Relaxed structures: Mo2S3Te

One point defect at a time was put into Mo2S3Te: Mo vacancy (next to 3 S and 3 Te); Te vacancy; Mo interstitial. The perfect cell has 24 atoms. Its lattice was held, and the atoms relaxed.

Mo2S3Te (Pmn21), relaxed in rev-vdW-DF2 (VASP):
{"group": "Pmn2_1", "cell": {"a": 3.252, "b": 13.143, "c": 5.593}, "sites": [["Mo", "2a", 0, 0.5005, 0.1657], ["Mo", "2a", 0, 0.9994, 0.8347], ["S", "2a", 0, 0.1142, 0.167], ["S", "2a", 0, 0.3825, 0.8336], ["S", "2a", 0, 0.6178, 0.8303], ["Te", "2a", 0, 0.8502, 0.1688]]}

A neutral Mo vacancy (next to 3 S and 3 Te) in Mo2S3Te (Pmn21), 24-atom cell, relaxed in rev-vdW-DF2 (VASP):
23
Lattice="-3.2523 0 -5.5931 3.2523 0 -5.5931 0 -13.1429 0" pbc="T T T"
Mo -0.018 -13.115 -10.269
S 0.009 -8.12 -10.238
S -0.002 -5.023 -10.222
Mo -1.626 -13.097 -7.557
S -1.626 -8.124 -7.424
S 1.626 -8.116 -7.422
S -1.626 -5.032 -7.446
S 1.626 -5.03 -7.438
S 0.01 -11.695 -6.559
Te 0.077 -1.939 -6.614
Mo -0.002 -6.567 -6.502
Mo 0.018 -13.115 -4.676
S -0.009 -8.12 -4.644
S 0.002 -5.023 -4.629
S -1.626 -1.479 -3.854
Te 1.626 -11.105 -3.776
S 1.626 -1.489 -3.788
Mo -1.626 -6.576 -3.705
Mo 1.626 -6.587 -3.709
Te -1.626 -11.314 -3.402
S -0.01 -11.695 -0.966
Te -0.077 -1.939 -1.021
Mo 0.002 -6.567 -0.909

A neutral Te vacancy in Mo2S3Te (Pmn21), 24-atom cell, relaxed in rev-vdW-DF2 (VASP):
23
Lattice="-3.2523 0 -5.5931 3.2523 0 -5.5931 0 -13.1429 0" pbc="T T T"
S 0 -8.077 -10.262
S 0 -4.987 -10.244
Mo 0 -0.05 -10.249
S -1.619 -4.989 -7.464
S 1.619 -4.989 -7.464
S -1.629 -8.083 -7.45
S 1.629 -8.083 -7.45
Mo -1.569 -0.03 -7.426
Mo 1.569 -0.03 -7.426
S 0 -11.636 -6.524
Mo 0 -6.534 -6.527
S 0 -8.081 -4.667
S 0 -4.983 -4.66
Mo 0 -0.029 -4.722
Te -1.611 -11.231 -3.711
Te 1.611 -11.231 -3.711
Mo -1.625 -6.539 -3.731
Mo 1.625 -6.539 -3.731
S -1.625 -1.533 -3.73
S 1.625 -1.533 -3.73
S 0 -11.709 -0.957
Mo 0 -6.525 -0.935
Te 0 -1.997 -0.928

A neutral Mo interstitial in Mo2S3Te (Pmn21), 24-atom cell, relaxed in rev-vdW-DF2 (VASP):
25
Lattice="-3.2523 0 -5.5931 3.2523 0 -5.5931 0 -13.1429 0" pbc="T T T"
Mo -0.781 -6.46 -9.705
Te 0.854 -11.21 -9.101
S 0.881 -1.551 -9.079
S -0.781 -8.019 -7.869
S -0.781 -4.887 -7.91
Mo 0.883 -0.016 -7.219
Mo -2.356 -6.425 -6.967
Mo 0.795 -6.425 -6.967
Te -0.781 -2.05 -6.473
S -0.781 -11.683 -6.297
S 2.472 -11.649 -6.263
Te 2.472 -2.016 -6.281
S -2.385 -7.959 -5.087
S 0.824 -7.959 -5.087
S -2.426 -4.848 -5.066
S 0.865 -4.848 -5.066
Mo -0.781 -0.058 -4.463
Mo 2.472 -0.067 -4.442
Mo -0.781 -6.402 -4.146
Mo -0.781 -3.336 -4.123
Te 0.837 -11.21 -3.508
S 0.81 -1.551 -3.486
S -0.781 -7.945 -2.28
S -0.781 -4.85 -2.259
Mo 0.808 -0.016 -1.626
